Relaxed structures: NaSrAs

In NaSrAs, every As atom was replaced by P or Sb. Each began in the structure of NaSrAs, and the atoms and the lattice relaxed within its symmetry.

NaSrAs (P-62m), relaxed in PBEsol (VASP):
{"group": "P-62m", "cell": {"a": 7.774, "c": 4.556}, "sites": [["As", "1b", 0, 0, 0.5], ["As", "2c", "1/3", "2/3", 0], ["Na", "3f", 0, 0.242, 0], ["Sr", "3g", 0, 0.5846, 0.5]]}

NaSrAs (P-62m), relaxed in rev-vdW-DF2 (CP2K):
{"group": "P-62m", "cell": {"a": 7.835, "c": 4.593}, "sites": [["As", "1b", 0, 0, 0.5], ["As", "2c", "1/3", "2/3", 0], ["Na", "3f", 0, 0.24, 0], ["Sr", "3g", 0, 0.5841, 0.5]]}

NaSrP (P-62m), relaxed in PBEsol (VASP):
{"group": "P-62m", "cell": {"a": 7.604, "c": 4.447}, "sites": [["Na", "3f", 0, 0.2421, 0], ["P", "1b", 0, 0, 0.5], ["P", "2c", "1/3", "2/3", 0], ["Sr", "3g", 0, 0.5853, 0.5]]}

NaSrP (P-62m), relaxed in rev-vdW-DF2 (CP2K):
{"group": "P-62m", "cell": {"a": 7.653, "c": 4.474}, "sites": [["Na", "3f", 0, 0.2433, 0], ["P", "1b", 0, 0, 0.5], ["P", "2c", "1/3", "2/3", 0], ["Sr", "3g", 0, 0.5862, 0.5]]}

NaSrSb (P-62m), relaxed in rev-vdW-DF2 (CP2K):
{"group": "P-62m", "cell": {"a": 8.249, "c": 4.877}, "sites": [["Na", "3f", 0, 0.2396, 0], ["Sb", "1b", 0, 0, 0.5], ["Sb", "2c", "1/3", "2/3", 0], ["Sr", "3g", 0, 0.5814, 0.5]]}

NaSrSb (P-62m), held on the lattice of NaSrAs, relaxed in PBEsol (VASP):
{"group": "P-62m", "cell": {"a": 7.774, "c": 4.556}, "sites": [["Na", "3f", 0, 0.2419, 0], ["Sb", "1b", 0, 0, 0.5], ["Sb", "2c", "1/3", "2/3", 0], ["Sr", "3g", 0, 0.5789, 0.5]]}

NaSrSb (P-62m), held on the lattice of NaSrAs, relaxed in rev-vdW-DF2 (CP2K):
{"group": "P-62m", "cell": {"a": 7.839, "c": 4.592}, "sites": [["Na", "3f", 0, 0.2404, 0], ["Sb", "1b", 0, 0, 0.5], ["Sb", "2c", "1/3", "2/3", 0], ["Sr", "3g", 0, 0.5785, 0.5]]}
